Relaxed structures: C10H10Cl2CdN6O2

Biaxial strain was applied to C10H10Cl2CdN6O2 in the (001) plane. Positive strain is tensile. The atoms and the rest of the lattice relaxed, so that the only stress is the imposed one.

C10H10Cl2CdN6O2 (P-1), -1.2% biaxial strain in the (001) plane, relaxed in HSE06+D3 (VASP):
{"group": "P-1", "cell": {"a": 3.704, "b": 6.407, "c": 14.316, "alpha": 101.39, "beta": 91.19, "gamma": 96.09}, "sites": [["C", "2i", 0.2093, 0.8639, 0.6], ["C", "2i", 0.3554, 0.7583, 0.6748], ["C", "2i", 0.3597, 0.8651, 0.7691], ["C", "2i", 0.4254, 0.5238, 0.2786], ["C", "2i", 0.4273, 0.4197, 0.1836], ["Cd", "1d", 0.5, 0, 0], ["Cl", "2i", 0.0409, 0.2307, 0.9428], ["H", "2i", 0.1179, 0.8349, 0.4579], ["H", "2i", 0.2703, 0.0227, 0.7878], ["H", "2i", 0.3341, 0.6813, 0.2971], ["H", "2i", 0.3402, 0.4928, 0.1261], ["H", "2i", 0.3458, 0.6326, 0.4909], ["N", "2i", 0.2239, 0.767, 0.51], ["N", "2i", 0.4681, 0.5652, 0.6506], ["N", "2i", 0.4688, 0.7758, 0.8394], ["O", "2i", 0.0733, 0.034, 0.6261]]}

C10H10Cl2CdN6O2 (P-1), -1.2% biaxial strain in the (001) plane, relaxed in rVV10 (our DFT code):
{"group": "P-1", "cell": {"a": 3.709, "b": 6.328, "c": 14.344, "alpha": 101.45, "beta": 90.47, "gamma": 97.45}, "sites": [["C", "2i", 0.2097, 0.8618, 0.6003], ["C", "2i", 0.3588, 0.755, 0.6743], ["C", "2i", 0.3635, 0.8629, 0.7694], ["C", "2i", 0.4181, 0.531, 0.2799], ["C", "2i", 0.4211, 0.4264, 0.1842], ["Cd", "1d", 0.5, 0, 0], ["Cl", "2i", 0.0556, 0.2394, 0.941], ["H", "2i", 0.1185, 0.8371, 0.4575], ["H", "2i", 0.2738, 0.0225, 0.789], ["H", "2i", 0.3246, 0.69, 0.2991], ["H", "2i", 0.3331, 0.5001, 0.1268], ["H", "2i", 0.3535, 0.6322, 0.4873], ["N", "2i", 0.2262, 0.7663, 0.5089], ["N", "2i", 0.4732, 0.7724, 0.8399], ["N", "2i", 0.4739, 0.559, 0.6489], ["O", "2i", 0.0679, 0.0326, 0.6278]]}

C10H10Cl2CdN6O2 (P-1), -1.2% biaxial strain in the (001) plane, relaxed in r2SCAN+D3(BJ) (our DFT code):
{"group": "P-1", "cell": {"a": 3.662, "b": 6.379, "c": 14.265, "alpha": 101.49, "beta": 90.73, "gamma": 97.14}, "sites": [["C", "2i", 0.2125, 0.8644, 0.6003], ["C", "2i", 0.3602, 0.7587, 0.6749], ["C", "2i", 0.3667, 0.8665, 0.7698], ["C", "2i", 0.4223, 0.5246, 0.2789], ["C", "2i", 0.4246, 0.4204, 0.1833], ["Cd", "1d", 0.5, 0, 0], ["Cl", "2i", 0.0509, 0.235, 0.9428], ["H", "2i", 0.1191, 0.8356, 0.4577], ["H", "2i", 0.2811, 0.0253, 0.7889], ["H", "2i", 0.3318, 0.6826, 0.2979], ["H", "2i", 0.3397, 0.4937, 0.1256], ["H", "2i", 0.3492, 0.6328, 0.4896], ["N", "2i", 0.2265, 0.7671, 0.5095], ["N", "2i", 0.4715, 0.5645, 0.65], ["N", "2i", 0.4736, 0.7766, 0.8403], ["O", "2i", 0.0757, 0.0341, 0.627]]}

C10H10Cl2CdN6O2 (P-1), +1.2% biaxial strain in the (001) plane, relaxed in HSE06+D3 (VASP):
{"group": "P-1", "cell": {"a": 3.793, "b": 6.562, "c": 14.125, "alpha": 100.97, "beta": 90.3, "gamma": 96.11}, "sites": [["C", "2i", 0.2121, 0.8623, 0.5985], ["C", "2i", 0.3566, 0.759, 0.6739], ["C", "2i", 0.3655, 0.8651, 0.7688], ["C", "2i", 0.4281, 0.4126, 0.1823], ["C", "2i", 0.4325, 0.5164, 0.278], ["Cd", "1d", 0.5, 0, 0], ["Cl", "2i", 0.0404, 0.2247, 0.9426], ["H", "2i", 0.1168, 0.8341, 0.4556], ["H", "2i", 0.28, 0.0195, 0.7871], ["H", "2i", 0.341, 0.6352, 0.4882], ["H", "2i", 0.3417, 0.483, 0.124], ["H", "2i", 0.3488, 0.6717, 0.2961], ["N", "2i", 0.2229, 0.767, 0.5075], ["N", "2i", 0.4626, 0.5694, 0.6501], ["N", "2i", 0.4739, 0.7792, 0.8402], ["O", "2i", 0.0816, 0.0289, 0.6253]]}

C10H10Cl2CdN6O2 (P-1), +1.2% biaxial strain in the (001) plane, relaxed in rVV10 (our DFT code):
{"group": "P-1", "cell": {"a": 3.799, "b": 6.482, "c": 14.085, "alpha": 79.47, "beta": 88.82, "gamma": 82.54}, "sites": [["C", "2i", 0.2133, 0.14, 0.5987], ["C", "2i", 0.3619, 0.2442, 0.6735], ["C", "2i", 0.3725, 0.1366, 0.7691], ["C", "2i", 0.4177, 0.5819, 0.1822], ["C", "2i", 0.4226, 0.477, 0.2786], ["Cd", "1d", 0.5, 0, 0], ["Cl", "2i", 0.0571, 0.7651, 0.9406], ["H", "2i", 0.1174, 0.1643, 0.4549], ["H", "2i", 0.2866, 0.9804, 0.788], ["H", "2i", 0.3299, 0.5112, 0.1237], ["H", "2i", 0.3374, 0.3202, 0.2971], ["H", "2i", 0.3493, 0.3656, 0.4843], ["N", "2i", 0.2255, 0.2341, 0.5062], ["N", "2i", 0.47, 0.4367, 0.6488], ["N", "2i", 0.4831, 0.2231, 0.8409], ["O", "2i", 0.0768, 0.9729, 0.627]]}

C10H10Cl2CdN6O2 (P-1), +1.2% biaxial strain in the (001) plane, relaxed in r2SCAN+D3(BJ) (our DFT code):
{"group": "P-1", "cell": {"a": 3.75, "b": 6.534, "c": 14.062, "alpha": 79.0, "beta": 89.67, "gamma": 82.85}, "sites": [["C", "2i", 0.2146, 0.1377, 0.5988], ["C", "2i", 0.3608, 0.2409, 0.6739], ["C", "2i", 0.3719, 0.134, 0.7694], ["C", "2i", 0.425, 0.5865, 0.182], ["C", "2i", 0.429, 0.4826, 0.2783], ["Cd", "1d", 0.5, 0, 0], ["Cl", "2i", 0.0507, 0.7706, 0.9427], ["H", "2i", 0.1187, 0.1654, 0.4553], ["H", "2i", 0.2895, 0.9787, 0.7882], ["H", "2i", 0.3406, 0.516, 0.1234], ["H", "2i", 0.3452, 0.3647, 0.4867], ["H", "2i", 0.3458, 0.327, 0.2969], ["N", "2i", 0.2257, 0.2331, 0.5069], ["N", "2i", 0.4661, 0.4315, 0.6494], ["N", "2i", 0.479, 0.2203, 0.841], ["O", "2i", 0.0824, 0.9717, 0.6261]]}

C10H10Cl2CdN6O2 (P-1), +2.4% biaxial strain in the (001) plane, relaxed in HSE06+D3 (VASP):
{"group": "P-1", "cell": {"a": 3.838, "b": 6.64, "c": 14.048, "alpha": 100.82, "beta": 90.07, "gamma": 96.1}, "sites": [["C", "2i", 0.2099, 0.8607, 0.5979], ["C", "2i", 0.353, 0.7586, 0.6736], ["C", "2i", 0.3643, 0.8643, 0.7687], ["C", "2i", 0.4322, 0.4096, 0.1816], ["C", "2i", 0.44, 0.5135, 0.2774], ["Cd", "1d", 0.5, 0, 0], ["Cl", "2i", 0.0396, 0.2211, 0.9424], ["H", "2i", 0.1171, 0.8338, 0.4546], ["H", "2i", 0.2805, 0.0171, 0.7868], ["H", "2i", 0.3393, 0.637, 0.4871], ["H", "2i", 0.3463, 0.4787, 0.1228], ["H", "2i", 0.3598, 0.6676, 0.2952], ["N", "2i", 0.2215, 0.7668, 0.5065], ["N", "2i", 0.4564, 0.5709, 0.6501], ["N", "2i", 0.4725, 0.7803, 0.8406], ["O", "2i", 0.0802, 0.0249, 0.6249]]}

C10H10Cl2CdN6O2 (P-1), +2.4% biaxial strain in the (001) plane, relaxed in rVV10 (our DFT code):
{"group": "P-1", "cell": {"a": 3.844, "b": 6.559, "c": 14.029, "alpha": 79.41, "beta": 88.93, "gamma": 82.55}, "sites": [["C", "2i", 0.2116, 0.1413, 0.5981], ["C", "2i", 0.3582, 0.2447, 0.6731], ["C", "2i", 0.3677, 0.1384, 0.7692], ["C", "2i", 0.4238, 0.5838, 0.1817], ["C", "2i", 0.4287, 0.48, 0.2786], ["Cd", "1d", 0.5, 0, 0], ["Cl", "2i", 0.0542, 0.7687, 0.9407], ["H", "2i", 0.1192, 0.1645, 0.4536], ["H", "2i", 0.2819, 0.9843, 0.7882], ["H", "2i", 0.3372, 0.5139, 0.1229], ["H", "2i", 0.3454, 0.3247, 0.2971], ["H", "2i", 0.3464, 0.3645, 0.4836], ["N", "2i", 0.2253, 0.2339, 0.505], ["N", "2i", 0.4657, 0.4348, 0.6484], ["N", "2i", 0.4781, 0.2235, 0.8413], ["O", "2i", 0.0767, 0.9763, 0.6266]]}

C10H10Cl2CdN6O2 (P-1), +2.4% biaxial strain in the (001) plane, relaxed in r2SCAN+D3(BJ) (our DFT code):
{"group": "P-1", "cell": {"a": 3.795, "b": 6.612, "c": 13.972, "alpha": 79.17, "beta": 89.34, "gamma": 82.86}, "sites": [["C", "2i", 0.2139, 0.1396, 0.5979], ["C", "2i", 0.3593, 0.2416, 0.6734], ["C", "2i", 0.3709, 0.1354, 0.7692], ["C", "2i", 0.4253, 0.5898, 0.1814], ["C", "2i", 0.4312, 0.4863, 0.2781], ["Cd", "1d", 0.5, 0, 0], ["Cl", "2i", 0.05, 0.7743, 0.9426], ["H", "2i", 0.1213, 0.1653, 0.454], ["H", "2i", 0.2882, 0.9822, 0.7878], ["H", "2i", 0.3401, 0.521, 0.1224], ["H", "2i", 0.3469, 0.3624, 0.485], ["H", "2i", 0.3492, 0.3325, 0.2963], ["N", "2i", 0.2268, 0.2331, 0.5054], ["N", "2i", 0.4638, 0.4297, 0.649], ["N", "2i", 0.4792, 0.2194, 0.8414], ["O", "2i", 0.0811, 0.9765, 0.6256]]}

C10H10Cl2CdN6O2 (P-1), +2.4% biaxial strain in the (001) plane, other dimensions held, relaxed in HSE06+D3 (VASP):
{"group": "P-1", "cell": {"a": 3.838, "b": 6.641, "c": 14.239, "alpha": 101.59, "beta": 90.7, "gamma": 96.09}, "sites": [["C", "2i", 0.2094, 0.8645, 0.5988], ["C", "2i", 0.3509, 0.7628, 0.6738], ["C", "2i", 0.3604, 0.868, 0.7686], ["C", "2i", 0.4372, 0.4074, 0.184], ["C", "2i", 0.4428, 0.5105, 0.2794], ["Cd", "1d", 0.5, 0, 0], ["Cl", "2i", 0.0394, 0.2219, 0.9452], ["H", "2i", 0.116, 0.8328, 0.4563], ["H", "2i", 0.2765, 0.021, 0.7875], ["H", "2i", 0.3332, 0.636, 0.4899], ["H", "2i", 0.3525, 0.4771, 0.1262], ["H", "2i", 0.3626, 0.6648, 0.298], ["N", "2i", 0.2197, 0.7679, 0.5082], ["N", "2i", 0.4543, 0.5747, 0.6495], ["N", "2i", 0.4676, 0.7829, 0.8391], ["O", "2i", 0.0827, 0.0303, 0.6251]]}

C10H10Cl2CdN6O2 (P-1), +2.4% biaxial strain in the (001) plane, other dimensions held, relaxed in rVV10 (our DFT code):
{"group": "P-1", "cell": {"a": 3.844, "b": 6.559, "c": 14.218, "alpha": 78.79, "beta": 89.58, "gamma": 82.55}, "sites": [["C", "2i", 0.2109, 0.139, 0.5986], ["C", "2i", 0.3562, 0.2419, 0.6732], ["C", "2i", 0.365, 0.1357, 0.7687], ["C", "2i", 0.4284, 0.5854, 0.1838], ["C", "2i", 0.432, 0.4819, 0.2799], ["Cd", "1d", 0.5, 0, 0], ["Cl", "2i", 0.054, 0.7688, 0.9428], ["H", "2i", 0.1188, 0.165, 0.4555], ["H", "2i", 0.2799, 0.9812, 0.7881], ["H", "2i", 0.3432, 0.515, 0.1258], ["H", "2i", 0.3453, 0.3642, 0.4857], ["H", "2i", 0.3488, 0.3264, 0.2988], ["N", "2i", 0.2246, 0.2333, 0.5066], ["N", "2i", 0.4637, 0.4323, 0.6481], ["N", "2i", 0.4736, 0.2215, 0.8398], ["O", "2i", 0.0764, 0.9734, 0.6263]]}

C10H10Cl2CdN6O2 (P-1), +2.4% biaxial strain in the (001) plane, other dimensions held, relaxed in r2SCAN+D3(BJ) (our DFT code):
{"group": "P-1", "cell": {"a": 3.795, "b": 6.612, "c": 14.178, "alpha": 101.48, "beta": 90.2, "gamma": 97.14}, "sites": [["C", "2i", 0.2125, 0.8637, 0.5989], ["C", "2i", 0.3561, 0.762, 0.6738], ["C", "2i", 0.3662, 0.8677, 0.7691], ["C", "2i", 0.433, 0.4088, 0.1833], ["C", "2i", 0.4367, 0.5116, 0.2793], ["Cd", "1d", 0.5, 0, 0], ["Cl", "2i", 0.0486, 0.2258, 0.9448], ["H", "2i", 0.1197, 0.8339, 0.456], ["H", "2i", 0.2844, 0.0213, 0.7882], ["H", "2i", 0.3408, 0.6369, 0.4883], ["H", "2i", 0.3502, 0.4787, 0.1252], ["H", "2i", 0.3553, 0.6658, 0.2981], ["N", "2i", 0.2244, 0.7678, 0.5075], ["N", "2i", 0.4606, 0.5734, 0.6491], ["N", "2i", 0.4721, 0.7824, 0.8401], ["O", "2i", 0.0826, 0.0281, 0.6256]]}
